Relaxed structures from a DFT study of I on Ge's site in Ge (Fd-3m)

They can include metastable forms and reference structures, such as a clean host or a free molecule. Learned potentials proposed many of the starting structures, and made any amorphous part.

A periodic cell (Ge127I, charge -3), relaxed in r2SCAN:
128
Lattice="11.353 -11.353 0 11.353 0 11.353 0 -11.353 11.353" pbc="T T T"
I 11.927 -10.502 2.055
Ge 7.816 -6.395 2.083
Ge 4.947 -3.525 2.114
Ge 2.386 -0.965 2.356
Ge 9.847 -8.428 2.876
Ge 6.402 -7.799 3.546
Ge 12.1 -13.591 3.639
Ge 9.129 -10.641 3.64
Ge 3.548 -4.956 3.55
Ge 10.657 -12.073 4.959
Ge 13.492 -9.236 4.959
Ge 4.973 -6.384 4.952
Ge 7.806 -3.552 4.952
Ge 7.722 -9.238 5.054
Ge 10.66 -6.299 5.054
Ge 2.147 -3.614 5.051
Ge 5.038 -0.725 5.053
Ge 12.058 -16.355 6.432
Ge 9.233 -13.474 6.386
Ge 14.917 -13.495 6.424
Ge 6.325 -10.641 6.449
Ge 12.063 -10.642 6.384
Ge 3.55 -7.795 6.379
Ge 9.205 -7.782 6.391
Ge 6.386 -4.964 6.39
Ge 10.632 -14.902 7.813
Ge 7.8 -12.066 7.806
Ge 13.48 -12.06 7.815
Ge 4.93 -9.224 7.836
Ge 10.638 -9.216 7.8
Ge 16.323 -9.211 7.815
Ge 2.125 -6.415 7.826
Ge 7.801 -6.378 7.836
Ge 13.487 -6.378 7.806
Ge 4.981 -3.56 7.846
Ge 10.646 -3.505 7.837
Ge 7.837 -0.704 7.828
Ge 12.108 -19.225 9.222
Ge 9.223 -16.324 9.224
Ge 14.902 -16.347 9.242
Ge 6.388 -13.484 9.217
Ge 12.061 -13.487 9.229
Ge 17.767 -13.481 9.243
Ge 3.479 -10.601 9.216
Ge 9.218 -10.637 9.22
Ge 14.906 -10.64 9.229
Ge 6.354 -7.791 9.24
Ge 12.059 -7.796 9.22
Ge 9.214 -4.932 9.24
Ge 10.674 -17.762 10.586
Ge 7.791 -14.91 10.644
Ge 10.638 -12.062 10.644
Ge 4.958 -12.027 10.584
Ge 19.182 -9.253 10.587
Ge 7.792 -9.222 10.641
Ge 13.484 -9.216 10.645
Ge 10.643 -6.372 10.642
Ge 16.331 -6.369 10.645
Ge 13.448 -3.536 10.583
Ge 13.478 -14.916 10.651
Ge 16.336 -12.057 10.651
Ge 1.849 -9.519 10.694
Ge 4.916 -6.435 10.702
Ge 7.856 -3.496 10.702
Ge 10.939 -0.427 10.698
Ge 14.754 -19.304 11.965
Ge 9.226 -19.158 11.97
Ge 3.572 -13.504 11.968
Ge 20.724 -13.334 11.964
Ge 6.367 -16.298 12.084
Ge 12.053 -16.345 12.057
Ge 17.736 -16.315 12.054
Ge 9.217 -13.489 12.057
Ge 14.905 -13.485 12.057
Ge 6.367 -10.644 12.054
Ge 12.059 -10.637 12.061
Ge 17.766 -10.634 12.058
Ge 9.217 -7.797 12.054
Ge 14.91 -7.795 12.057
Ge 12.066 -4.946 12.054
Ge 13.487 -17.79 13.452
Ge 10.641 -14.912 13.479
Ge 16.323 -14.903 13.491
Ge 7.795 -12.066 13.473
Ge 13.486 -12.064 13.478
Ge 19.211 -12.068 13.452
Ge 4.922 -9.229 13.453
Ge 10.638 -9.217 13.482
Ge 16.334 -9.219 13.478
Ge 7.801 -6.38 13.485
Ge 13.487 -6.374 13.473
Ge 10.649 -3.502 13.452
Ge 17.71 -19.168 14.875
Ge 9.22 -16.333 14.899
Ge 14.882 -16.345 14.87
Ge 20.589 -16.289 14.874
Ge 6.377 -13.48 14.904
Ge 12.06 -13.486 14.892
Ge 17.765 -13.463 14.87
Ge 9.214 -10.645 14.893
Ge 14.909 -10.638 14.893
Ge 12.066 -7.793 14.894
Ge 15.012 -22.032 14.994
Ge 12.061 -19.061 14.993
Ge 16.309 -17.745 16.315
Ge 13.482 -14.917 16.311
Ge 19.164 -14.891 16.315
Ge 10.645 -12.062 16.314
Ge 16.338 -12.062 16.311
Ge 7.789 -9.222 16.308
Ge 13.484 -9.224 16.315
Ge 10.642 -6.368 16.308
Ge 14.894 -19.167 17.74
Ge 20.573 -19.152 17.708
Ge 17.739 -16.32 17.723
Ge 9.216 -13.481 17.732
Ge 14.909 -13.488 17.698
Ge 12.064 -10.643 17.736
Ge 17.777 -21.989 17.788
Ge 12.062 -16.255 17.802
Ge 19.161 -17.74 19.147
Ge 16.321 -14.9 19.144
Ge 13.507 -12.086 19.128
Ge 10.629 -9.209 19.136
Ge 20.647 -22.041 20.576
Ge 17.745 -19.154 20.578
Ge 14.905 -16.319 20.57
Ge 12.022 -13.407 20.571

A periodic cell (Ge127I, charge -2, atomic moments summing to 0.5 μB), relaxed in r2SCAN:
128
Lattice="11.353 -11.353 0 11.353 0 11.353 0 -11.353 11.353" pbc="T T T"
I 12.037 -10.6 2.041
Ge 7.797 -6.375 2.119
Ge 4.968 -3.549 2.128
Ge 2.526 -1.104 2.471
Ge 10.142 -8.72 2.565
Ge 6.387 -7.798 3.558
Ge 3.547 -4.962 3.559
Ge 12.093 -13.614 3.658
Ge 9.088 -10.619 3.666
Ge 10.663 -12.05 4.955
Ge 13.472 -9.24 4.96
Ge 4.969 -6.381 4.973
Ge 7.803 -3.548 4.973
Ge 7.717 -9.209 5.075
Ge 10.63 -6.295 5.077
Ge 2.148 -3.629 5.071
Ge 5.052 -0.726 5.074
Ge 12.057 -16.367 6.443
Ge 9.233 -13.47 6.375
Ge 14.92 -13.499 6.427
Ge 12.06 -10.64 6.401
Ge 3.545 -7.798 6.391
Ge 9.2 -7.779 6.427
Ge 6.384 -4.962 6.402
Ge 6.327 -10.643 6.451
Ge 10.637 -14.897 7.809
Ge 7.806 -12.07 7.806
Ge 13.486 -12.063 7.82
Ge 4.932 -9.223 7.844
Ge 10.639 -9.218 7.819
Ge 16.32 -9.214 7.809
Ge 2.124 -6.415 7.841
Ge 13.491 -6.384 7.808
Ge 10.644 -3.51 7.845
Ge 7.838 -0.702 7.843
Ge 7.79 -6.369 7.857
Ge 4.98 -3.558 7.855
Ge 12.096 -19.223 9.218
Ge 9.219 -16.318 9.214
Ge 14.905 -16.348 9.249
Ge 6.384 -13.484 9.215
Ge 12.06 -13.483 9.231
Ge 17.77 -13.485 9.249
Ge 3.477 -10.608 9.214
Ge 9.216 -10.643 9.229
Ge 14.907 -10.637 9.231
Ge 12.063 -7.794 9.229
Ge 6.35 -7.793 9.252
Ge 9.213 -4.929 9.253
Ge 10.68 -17.74 10.588
Ge 7.797 -14.909 10.643
Ge 13.482 -14.909 10.649
Ge 16.331 -12.063 10.649
Ge 4.962 -12.027 10.587
Ge 19.162 -9.259 10.59
Ge 7.795 -9.222 10.648
Ge 10.642 -6.373 10.648
Ge 16.329 -6.377 10.644
Ge 13.447 -3.539 10.588
Ge 10.641 -12.062 10.653
Ge 1.831 -9.525 10.681
Ge 13.483 -9.22 10.652
Ge 4.909 -6.438 10.713
Ge 7.858 -3.489 10.714
Ge 10.947 -0.408 10.687
Ge 14.742 -19.313 11.972
Ge 9.161 -19.092 11.955
Ge 3.603 -13.534 11.965
Ge 20.732 -13.321 11.973
Ge 6.379 -16.311 12.077
Ge 12.054 -16.328 12.06
Ge 17.735 -16.315 12.056
Ge 9.213 -13.485 12.062
Ge 14.905 -13.484 12.062
Ge 6.369 -10.645 12.057
Ge 12.059 -10.638 12.072
Ge 17.748 -10.633 12.06
Ge 9.214 -7.793 12.061
Ge 14.906 -7.793 12.062
Ge 12.065 -4.948 12.057
Ge 13.477 -17.78 13.45
Ge 10.637 -14.908 13.481
Ge 16.325 -14.904 13.492
Ge 7.793 -12.064 13.48
Ge 13.486 -12.067 13.485
Ge 19.2 -12.056 13.451
Ge 4.924 -9.227 13.454
Ge 10.635 -9.214 13.485
Ge 16.328 -9.217 13.482
Ge 7.797 -6.376 13.49
Ge 13.484 -6.372 13.479
Ge 10.646 -3.504 13.453
Ge 17.712 -19.169 14.875
Ge 9.219 -16.32 14.911
Ge 14.882 -16.342 14.875
Ge 20.591 -16.291 14.875
Ge 6.382 -13.481 14.912
Ge 12.055 -13.484 14.898
Ge 17.763 -13.461 14.877
Ge 9.214 -10.643 14.896
Ge 14.904 -10.635 14.897
Ge 12.064 -7.793 14.896
Ge 15.035 -22.025 15.015
Ge 12.041 -19.019 15.022
Ge 16.314 -17.743 16.311
Ge 13.48 -14.916 16.31
Ge 19.165 -14.893 16.311
Ge 10.64 -12.06 16.32
Ge 16.336 -12.06 16.31
Ge 7.788 -9.222 16.309
Ge 13.48 -9.219 16.32
Ge 10.643 -6.367 16.309
Ge 14.893 -19.163 17.73
Ge 20.569 -19.149 17.699
Ge 17.739 -16.318 17.721
Ge 9.22 -13.477 17.745
Ge 14.909 -13.488 17.698
Ge 12.06 -10.64 17.736
Ge 17.79 -21.987 17.799
Ge 12.064 -16.258 17.805
Ge 19.16 -17.739 19.141
Ge 16.321 -14.901 19.141
Ge 13.506 -12.085 19.122
Ge 10.62 -9.2 19.128
Ge 20.646 -22.028 20.574
Ge 17.74 -19.151 20.57
Ge 14.905 -16.315 20.57
Ge 12.028 -13.406 20.568

A periodic cell (Ge127I, atomic moments summing to 0.5 μB), relaxed in r2SCAN:
128
Lattice="11.353 -11.353 0 11.353 0 11.353 0 -11.353 11.353" pbc="T T T"
I 11.555 -11.16 1.242
Ge 7.788 -6.378 2.143
Ge 4.98 -3.572 2.142
Ge 10.362 -8.946 2.406
Ge 2.419 -0.999 2.413
Ge 12.061 -13.58 3.641
Ge 9.13 -10.649 3.64
Ge 6.377 -7.816 3.556
Ge 3.539 -4.978 3.557
Ge 10.642 -12.069 4.98
Ge 7.742 -9.228 5.033
Ge 13.475 -9.233 4.982
Ge 4.963 -6.394 4.972
Ge 10.634 -6.375 4.996
Ge 2.129 -3.615 5.034
Ge 7.799 -3.554 4.982
Ge 4.981 -0.721 4.996
Ge 12.051 -16.359 6.423
Ge 9.217 -13.491 6.391
Ge 14.892 -13.491 6.397
Ge 6.349 -10.658 6.421
Ge 12.057 -10.65 6.397
Ge 3.546 -7.808 6.398
Ge 9.215 -7.815 6.397
Ge 6.379 -4.974 6.396
Ge 10.639 -14.907 7.81
Ge 7.803 -12.071 7.81
Ge 13.473 -12.074 7.815
Ge 4.959 -9.232 7.82
Ge 10.635 -9.235 7.815
Ge 16.31 -9.23 7.819
Ge 2.125 -6.398 7.82
Ge 7.804 -6.393 7.813
Ge 13.479 -6.399 7.817
Ge 4.962 -3.551 7.815
Ge 10.639 -3.568 7.804
Ge 7.791 -0.718 7.806
Ge 9.224 -16.323 9.23
Ge 14.9 -16.332 9.23
Ge 6.383 -13.483 9.229
Ge 12.055 -13.492 9.234
Ge 17.732 -13.491 9.234
Ge 9.215 -10.651 9.233
Ge 14.891 -10.653 9.231
Ge 6.378 -7.809 9.229
Ge 12.055 -7.815 9.23
Ge 9.216 -4.977 9.233
Ge 12.144 -19.194 9.258
Ge 3.511 -10.563 9.257
Ge 10.381 -0.975 10.387
Ge 10.685 -17.741 10.608
Ge 7.807 -14.901 10.647
Ge 13.481 -14.911 10.647
Ge 10.64 -12.068 10.648
Ge 16.312 -12.072 10.65
Ge 4.965 -12.024 10.607
Ge 7.798 -9.229 10.647
Ge 13.472 -9.236 10.649
Ge 7.738 -3.62 10.645
Ge 19.137 -9.225 10.65
Ge 4.948 -6.411 10.653
Ge 10.638 -6.397 10.65
Ge 16.312 -6.394 10.656
Ge 13.482 -3.569 10.651
Ge 2.005 -9.35 10.755
Ge 14.853 -19.203 11.985
Ge 9.192 -19.092 12.015
Ge 3.617 -13.519 12.016
Ge 17.696 -16.363 12.074
Ge 6.388 -16.324 12.062
Ge 12.058 -16.322 12.069
Ge 20.483 -13.579 12.065
Ge 9.223 -13.484 12.069
Ge 14.894 -13.49 12.069
Ge 12.055 -10.651 12.07
Ge 6.381 -10.648 12.068
Ge 17.725 -10.649 12.068
Ge 9.216 -7.813 12.067
Ge 14.89 -7.816 12.066
Ge 12.058 -4.981 12.069
Ge 13.514 -17.746 13.446
Ge 4.96 -9.193 13.445
Ge 10.644 -14.902 13.489
Ge 16.314 -14.91 13.488
Ge 7.805 -12.064 13.487
Ge 13.48 -12.067 13.487
Ge 19.145 -12.069 13.483
Ge 10.639 -9.227 13.486
Ge 16.309 -9.232 13.49
Ge 7.798 -6.396 13.487
Ge 13.477 -6.399 13.491
Ge 10.64 -3.565 13.486
Ge 14.968 -21.955 14.939
Ge 17.732 -19.167 14.901
Ge 12.104 -19.093 14.937
Ge 9.223 -16.317 14.909
Ge 14.893 -16.326 14.9
Ge 20.57 -16.334 14.904
Ge 6.389 -13.484 14.906
Ge 12.06 -13.482 14.907
Ge 17.728 -13.489 14.904
Ge 14.894 -10.651 14.911
Ge 9.223 -10.646 14.906
Ge 12.056 -7.814 14.91
Ge 16.316 -17.745 16.316
Ge 13.48 -14.905 16.323
Ge 19.154 -14.908 16.319
Ge 10.643 -12.064 16.329
Ge 16.315 -12.073 16.327
Ge 7.802 -9.229 16.323
Ge 13.482 -9.226 16.33
Ge 10.637 -6.394 16.328
Ge 14.902 -19.159 17.743
Ge 20.573 -19.166 17.743
Ge 12.069 -16.323 17.749
Ge 17.733 -16.327 17.74
Ge 9.224 -13.484 17.747
Ge 14.895 -13.487 17.743
Ge 12.061 -10.645 17.746
Ge 17.738 -21.993 17.752
Ge 19.161 -17.74 19.159
Ge 16.322 -14.902 19.16
Ge 13.52 -12.028 19.162
Ge 10.681 -9.188 19.164
Ge 20.549 -21.945 20.525
Ge 12.114 -13.512 20.523
Ge 17.731 -19.15 20.575
Ge 14.906 -16.328 20.575

A periodic cell (Ge127I, charge +2, atomic moments summing to 0.5 μB), relaxed in r2SCAN:
128
Lattice="11.353 -11.353 0 11.353 0 11.353 0 -11.353 11.353" pbc="T T T"
Ge 7.784 -6.364 2.142
Ge 4.991 -3.569 2.141
Ge 10.391 -8.971 2.377
Ge 2.385 -0.964 2.382
Ge 6.375 -7.806 3.543
Ge 3.547 -4.975 3.542
Ge 12.025 -13.533 3.597
Ge 9.174 -10.681 3.596
Ge 10.65 -12.057 4.995
Ge 7.786 -9.207 4.987
Ge 13.478 -9.229 4.995
Ge 4.969 -6.383 4.968
Ge 10.628 -6.367 4.988
Ge 2.147 -3.568 4.987
Ge 7.806 -3.547 4.967
Ge 4.987 -0.725 4.988
Ge 12.051 -16.317 6.384
Ge 9.218 -13.487 6.389
Ge 14.9 -13.48 6.395
Ge 6.388 -10.655 6.383
Ge 12.064 -10.642 6.41
Ge 3.546 -7.806 6.376
Ge 9.224 -7.805 6.397
Ge 6.387 -4.965 6.383
Ge 10.65 -14.891 7.808
Ge 7.815 -12.056 7.809
Ge 13.488 -12.064 7.816
Ge 4.992 -9.209 7.781
Ge 10.643 -9.219 7.816
Ge 16.315 -9.228 7.808
Ge 2.145 -6.361 7.782
Ge 7.802 -6.383 7.805
Ge 13.48 -6.391 7.808
Ge 4.97 -3.551 7.804
Ge 10.629 -3.573 7.782
Ge 7.782 -0.724 7.782
Ge 12.025 -19.103 9.168
Ge 9.219 -16.307 9.213
Ge 14.9 -16.311 9.225
Ge 6.397 -13.484 9.216
Ge 12.063 -13.475 9.228
Ge 17.73 -13.48 9.225
Ge 3.602 -10.679 9.168
Ge 9.231 -10.642 9.228
Ge 14.899 -10.639 9.228
Ge 6.394 -7.806 9.225
Ge 12.065 -7.805 9.228
Ge 9.225 -4.975 9.225
Ge 2.365 -8.987 10.404
Ge 10.406 -0.945 10.402
Ge 10.647 -17.706 10.644
Ge 7.815 -14.891 10.646
Ge 13.487 -14.891 10.641
Ge 4.998 -12.057 10.645
Ge 10.65 -12.057 10.645
Ge 16.311 -12.067 10.641
Ge 7.816 -9.219 10.641
Ge 13.48 -9.225 10.644
Ge 19.127 -9.227 10.645
Ge 4.989 -6.365 10.628
Ge 10.64 -6.394 10.641
Ge 16.316 -6.389 10.646
Ge 7.784 -3.569 10.628
Ge 13.479 -3.576 10.645
I 12.068 -21.998 12.039
Ge 9.173 -19.104 12.022
Ge 6.389 -16.317 12.046
Ge 3.601 -13.532 12.023
Ge 14.951 -19.106 12.1
Ge 12.065 -16.297 12.06
Ge 17.739 -16.319 12.075
Ge 9.232 -13.473 12.06
Ge 14.898 -13.478 12.066
Ge 20.527 -13.531 12.1
Ge 6.409 -10.64 12.06
Ge 12.064 -10.639 12.061
Ge 17.716 -10.644 12.06
Ge 9.228 -7.806 12.065
Ge 14.896 -7.807 12.057
Ge 12.062 -4.987 12.06
Ge 13.481 -17.708 13.478
Ge 10.645 -14.889 13.484
Ge 16.317 -14.896 13.48
Ge 7.817 -12.061 13.483
Ge 13.48 -12.059 13.477
Ge 19.13 -12.06 13.478
Ge 4.999 -9.224 13.478
Ge 10.648 -9.225 13.477
Ge 16.308 -9.223 13.482
Ge 7.812 -6.388 13.479
Ge 13.483 -6.396 13.482
Ge 10.647 -3.576 13.478
Ge 14.954 -21.956 14.948
Ge 12.101 -19.107 14.948
Ge 17.748 -19.147 14.907
Ge 9.227 -16.309 14.896
Ge 14.909 -16.311 14.907
Ge 20.571 -16.324 14.908
Ge 6.396 -13.477 14.896
Ge 12.068 -13.475 14.896
Ge 17.732 -13.488 14.907
Ge 9.23 -10.637 14.895
Ge 14.896 -10.646 14.897
Ge 12.059 -7.807 14.896
Ge 16.322 -17.737 16.322
Ge 13.482 -14.895 16.315
Ge 19.157 -14.902 16.323
Ge 10.643 -12.062 16.31
Ge 16.317 -12.059 16.316
Ge 7.812 -9.225 16.315
Ge 13.484 -9.221 16.31
Ge 10.648 -6.388 16.316
Ge 17.739 -21.983 17.735
Ge 14.908 -19.151 17.742
Ge 20.569 -19.147 17.729
Ge 12.076 -16.32 17.735
Ge 17.738 -16.318 17.741
Ge 9.227 -13.477 17.729
Ge 14.909 -13.487 17.731
Ge 12.063 -10.642 17.718
Ge 13.48 -12.06 19.129
Ge 10.646 -9.225 19.127
Ge 19.159 -17.736 19.159
Ge 16.322 -14.898 19.161
Ge 20.523 -21.957 20.521
Ge 12.099 -13.534 20.521
Ge 17.73 -19.149 20.567
Ge 14.908 -16.326 20.568

A periodic cell (Ge127I, charge +1), relaxed in r2SCAN:
128
Lattice="11.353 -11.353 0 11.353 0 11.353 0 -11.353 11.353" pbc="T T T"
Ge 7.79 -6.364 2.143
Ge 4.99 -3.565 2.142
Ge 10.384 -8.965 2.383
Ge 2.395 -0.975 2.388
Ge 6.383 -7.804 3.55
Ge 3.548 -4.968 3.549
Ge 12.039 -13.532 3.595
Ge 9.173 -10.667 3.594
Ge 10.651 -12.056 4.983
Ge 7.789 -9.213 4.991
Ge 13.477 -9.229 4.98
Ge 4.97 -6.383 4.973
Ge 10.636 -6.366 4.99
Ge 2.141 -3.564 4.99
Ge 7.808 -3.546 4.972
Ge 4.988 -0.717 4.989
Ge 12.056 -16.319 6.387
Ge 9.221 -13.485 6.383
Ge 14.903 -13.478 6.394
Ge 6.388 -10.649 6.387
Ge 12.064 -10.641 6.401
Ge 3.547 -7.806 6.385
Ge 9.225 -7.801 6.395
Ge 6.388 -4.963 6.391
Ge 10.648 -14.892 7.804
Ge 7.816 -12.06 7.804
Ge 13.487 -12.062 7.812
Ge 4.991 -9.213 7.788
Ge 10.644 -9.219 7.812
Ge 16.317 -9.224 7.803
Ge 2.141 -6.364 7.789
Ge 7.806 -6.381 7.812
Ge 13.483 -6.389 7.803
Ge 10.636 -3.566 7.79
Ge 4.971 -3.545 7.811
Ge 7.789 -0.718 7.791
Ge 12.034 -19.109 9.174
Ge 9.218 -16.309 9.21
Ge 14.902 -16.314 9.23
Ge 6.395 -13.485 9.21
Ge 12.062 -13.476 9.225
Ge 17.738 -13.477 9.232
Ge 3.595 -10.67 9.174
Ge 9.23 -10.643 9.225
Ge 14.899 -10.635 9.225
Ge 6.39 -7.803 9.23
Ge 12.07 -7.806 9.225
Ge 9.228 -4.966 9.232
Ge 2.365 -8.988 10.405
Ge 10.41 -0.943 10.403
Ge 10.643 -17.714 10.64
Ge 7.807 -14.898 10.641
Ge 13.487 -14.891 10.641
Ge 4.992 -12.062 10.64
Ge 10.65 -12.057 10.644
Ge 16.313 -12.062 10.641
Ge 7.816 -9.22 10.642
Ge 13.482 -9.224 10.647
Ge 19.137 -9.221 10.643
Ge 4.99 -6.363 10.639
Ge 10.646 -6.393 10.64
Ge 16.321 -6.385 10.644
Ge 7.79 -3.564 10.64
Ge 13.484 -3.568 10.643
Ge 9.175 -19.104 12.034
Ge 3.603 -13.531 12.034
I 12.066 -21.99 12.071
Ge 14.948 -19.109 12.089
Ge 6.389 -16.318 12.058
Ge 12.064 -16.303 12.057
Ge 17.742 -16.316 12.074
Ge 9.227 -13.476 12.053
Ge 14.901 -13.477 12.066
Ge 20.535 -13.521 12.09
Ge 6.401 -10.64 12.057
Ge 12.065 -10.64 12.065
Ge 17.724 -10.641 12.059
Ge 9.23 -7.804 12.064
Ge 14.901 -7.803 12.058
Ge 12.065 -4.98 12.059
Ge 13.481 -17.716 13.477
Ge 10.645 -14.89 13.48
Ge 16.319 -14.896 13.482
Ge 7.815 -12.06 13.48
Ge 13.486 -12.057 13.481
Ge 19.138 -12.058 13.477
Ge 4.99 -9.224 13.477
Ge 10.65 -9.22 13.481
Ge 16.317 -9.219 13.482
Ge 7.813 -6.387 13.479
Ge 13.488 -6.389 13.483
Ge 10.649 -3.567 13.477
Ge 14.954 -21.97 14.945
Ge 12.087 -19.104 14.943
Ge 17.748 -19.15 14.902
Ge 9.232 -16.308 14.901
Ge 14.904 -16.311 14.903
Ge 20.575 -16.324 14.903
Ge 6.396 -13.474 14.9
Ge 12.069 -13.476 14.896
Ge 17.734 -13.482 14.902
Ge 9.228 -10.635 14.895
Ge 14.904 -10.642 14.899
Ge 12.064 -7.801 14.898
Ge 16.319 -17.74 16.313
Ge 13.482 -14.898 16.317
Ge 19.161 -14.899 16.313
Ge 10.645 -12.06 16.311
Ge 16.323 -12.059 16.318
Ge 7.806 -9.225 16.315
Ge 13.487 -9.22 16.313
Ge 10.647 -6.385 16.317
Ge 17.743 -21.988 17.74
Ge 14.904 -19.153 17.736
Ge 20.57 -19.149 17.726
Ge 12.07 -16.316 17.739
Ge 17.739 -16.318 17.727
Ge 9.232 -13.475 17.736
Ge 14.909 -13.485 17.727
Ge 12.065 -10.639 17.722
Ge 13.485 -12.061 19.133
Ge 10.644 -9.221 19.132
Ge 19.156 -17.736 19.151
Ge 16.323 -14.903 19.152
Ge 20.533 -21.963 20.529
Ge 12.094 -13.523 20.528
Ge 17.732 -19.149 20.566
Ge 14.908 -16.325 20.566

A periodic cell (Ge53I, charge -1), relaxed in r2SCAN:
54
Lattice="8.5147 -8.5147 0 8.5147 0 8.5147 0 -8.5147 8.5147" pbc="T T T"
Ge 4.909 -3.605 2.135
Ge 7.611 -6.228 2.29
Ge 2.275 -0.9 2.278
Ge 9.153 -10.693 3.516
Ge 6.342 -7.881 3.522
Ge 3.491 -5.024 3.568
Ge 7.761 -9.277 4.924
Ge 10.604 -6.428 4.904
Ge 2.07 -3.575 4.949
Ge 4.94 -6.448 4.95
Ge 7.778 -3.532 4.965
Ge 4.98 -0.738 4.958
Ge 9.186 -7.845 6.339
Ge 9.118 -13.499 6.358
Ge 6.332 -10.7 6.357
Ge 12.047 -10.672 6.352
Ge 3.524 -7.908 6.359
Ge 6.356 -4.984 6.356
Ge 2.833 -5.676 7.008
Ge 13.433 -6.453 7.734
Ge 10.582 -3.604 7.735
Ge 7.738 -12.092 7.785
Ge 4.935 -9.294 7.78
Ge 10.611 -9.256 7.753
Ge 7.773 -6.423 7.753
Ge 5.037 -3.475 7.78
Ge 7.992 -0.525 7.862
Ge 14.988 -10.561 9.13
Ge 6.283 -13.511 9.178
Ge 12.144 -13.397 9.198
Ge 3.518 -10.746 9.178
Ge 9.184 -10.667 9.19
Ge 6.358 -7.849 9.188
Ge 12.022 -7.841 9.2
Ge 9.191 -5.014 9.199
I 9.859 -15.669 9.567
Ge 10.639 -12.056 10.597
Ge 13.474 -9.272 10.566
Ge 7.781 -9.247 10.617
Ge 4.97 -6.392 10.592
Ge 10.604 -6.429 10.62
Ge 7.759 -3.564 10.564
Ge 14.886 -13.505 12.021
Ge 6.357 -10.673 12.033
Ge 12.043 -10.656 12.023
Ge 12.121 -16.332 12.078
Ge 9.216 -13.419 12.086
Ge 9.192 -7.839 12.064
Ge 13.439 -12.107 13.424
Ge 10.614 -9.29 13.452
Ge 7.742 -6.416 13.451
Ge 14.907 -16.395 14.914
Ge 12.019 -13.532 14.851
Ge 9.153 -10.642 14.922

A periodic cell (Ge53I, charge -1), relaxed in r2SCAN:
54
Lattice="8.5147 -8.5147 0 8.5147 0 8.5147 0 -8.5147 8.5147" pbc="T T T"
Ge 4.994 -3.66 2.106
Ge 2.287 -0.879 2.176
Ge 7.045 -5.631 2.741
Ge 9.212 -10.688 3.529
Ge 6.334 -7.815 3.557
Ge 3.537 -5.009 3.566
Ge 7.804 -9.233 4.914
Ge 10.646 -6.429 4.892
Ge 5.002 -0.744 4.927
Ge 4.9 -6.444 5.027
Ge 2.129 -3.563 4.962
Ge 7.858 -3.509 5.005
Ge 9.179 -13.505 6.346
Ge 6.378 -10.645 6.339
Ge 12.074 -10.643 6.369
Ge 3.491 -7.884 6.432
Ge 9.222 -7.817 6.354
Ge 6.38 -4.965 6.362
Ge 13.449 -6.464 7.67
Ge 2.239 -6.256 7.733
Ge 10.619 -3.586 7.745
Ge 7.784 -12.067 7.757
Ge 4.955 -9.279 7.808
Ge 10.636 -9.236 7.779
Ge 7.794 -6.399 7.767
Ge 5.028 -3.498 7.782
Ge 8 -0.529 7.895
Ge 6.326 -13.541 9.052
Ge 14.987 -10.554 9.142
Ge 12.136 -13.39 9.212
Ge 3.555 -10.756 9.199
Ge 9.209 -10.656 9.204
Ge 6.385 -7.828 9.199
Ge 12.064 -7.813 9.204
Ge 9.221 -4.993 9.206
I 9.388 -15.705 9.94
Ge 10.646 -12.046 10.632
Ge 7.782 -9.256 10.633
Ge 13.503 -9.238 10.595
Ge 4.969 -6.394 10.604
Ge 10.633 -6.41 10.63
Ge 7.785 -3.547 10.578
Ge 14.908 -13.489 12.03
Ge 12.06 -10.614 12.049
Ge 12.115 -16.361 12.058
Ge 9.245 -13.435 12.094
Ge 6.386 -10.717 12.053
Ge 9.213 -7.835 12.058
Ge 13.467 -12.076 13.436
Ge 10.594 -9.277 13.493
Ge 7.758 -6.436 13.458
Ge 12.033 -13.521 14.838
Ge 14.932 -16.434 14.903
Ge 9.157 -10.626 14.98

A periodic cell (Ge53I, atomic moments summing to 0.5 μB), relaxed in r2SCAN:
54
Lattice="8.5147 -8.5147 0 8.5147 0 8.5147 0 -8.5147 8.5147" pbc="T T T"
Ge 7.95 -6.474 1.919
Ge 5.011 -3.533 2.128
Ge 2.408 -0.909 2.374
Ge 6.479 -7.711 3.463
Ge 3.56 -4.934 3.536
Ge 9.2 -10.65 3.594
Ge 7.793 -9.169 4.948
Ge 5.037 -6.35 4.877
Ge 7.798 -3.57 4.886
Ge 10.603 -6.32 4.967
Ge 2.138 -3.543 4.979
Ge 4.962 -0.662 4.98
Ge 3.653 -7.783 6.255
Ge 9.172 -13.445 6.388
Ge 6.397 -10.615 6.376
Ge 12.07 -10.626 6.402
Ge 9.242 -7.796 6.388
Ge 6.398 -4.95 6.37
Ge 7.384 -1.11 7.312
Ge 2.34 -6.224 7.584
Ge 7.764 -12.044 7.825
Ge 4.982 -9.185 7.775
Ge 10.649 -9.211 7.812
Ge 7.819 -6.365 7.783
Ge 13.484 -6.3 7.84
Ge 4.949 -3.578 7.803
Ge 10.648 -3.505 7.79
I 1.143 -8.417 8.682
Ge 3.634 -10.669 9.205
Ge 9.229 -10.641 9.224
Ge 6.408 -7.788 9.213
Ge 12.085 -7.789 9.215
Ge 9.247 -4.951 9.206
Ge 6.426 -13.482 9.315
Ge 12.059 -13.473 9.293
Ge 14.869 -10.668 9.256
Ge 7.81 -9.215 10.628
Ge 13.515 -9.178 10.649
Ge 4.998 -6.383 10.642
Ge 10.668 -6.361 10.621
Ge 7.833 -3.542 10.626
Ge 10.604 -12.072 10.672
Ge 9.132 -13.541 12.004
Ge 12.08 -10.633 12.021
Ge 9.239 -7.782 12.028
Ge 12.08 -16.224 12.122
Ge 14.91 -13.447 12.065
Ge 6.381 -10.599 12.078
Ge 10.668 -9.204 13.417
Ge 7.819 -6.373 13.443
Ge 13.481 -12.033 13.472
Ge 9.257 -10.712 14.755
Ge 14.853 -16.208 14.881
Ge 12.063 -13.444 14.908
